Relaxed structures: PbSnSe2

Hydrostatic pressure was applied to PbSnSe2. The atoms and the lattice relaxed at each pressure.

PbSnSe2 (R-3m), at 2 GPa, relaxed in PBEsol (VASP):
{"group": "R-3m", "cell": {"a": 4.211, "c": 20.657}, "sites": [["Pb", "3a", 0, 0, 0], ["Se", "6c", 0, 0, 0.2471], ["Sn", "3b", 0, 0, 0.5]]}

PbSnSe2 (R-3m), at 4 GPa, relaxed in PBEsol (VASP):
{"group": "R-3m", "cell": {"a": 4.17, "c": 20.452}, "sites": [["Pb", "3a", 0, 0, 0], ["Se", "6c", 0, 0, 0.247], ["Sn", "3b", 0, 0, 0.5]]}

PbSnSe2 (R-3m), at 8 GPa, relaxed in PBEsol (VASP):
{"group": "R-3m", "cell": {"a": 4.099, "c": 20.116}, "sites": [["Pb", "3a", 0, 0, 0], ["Se", "6c", 0, 0, 0.2469], ["Sn", "3b", 0, 0, 0.5]]}
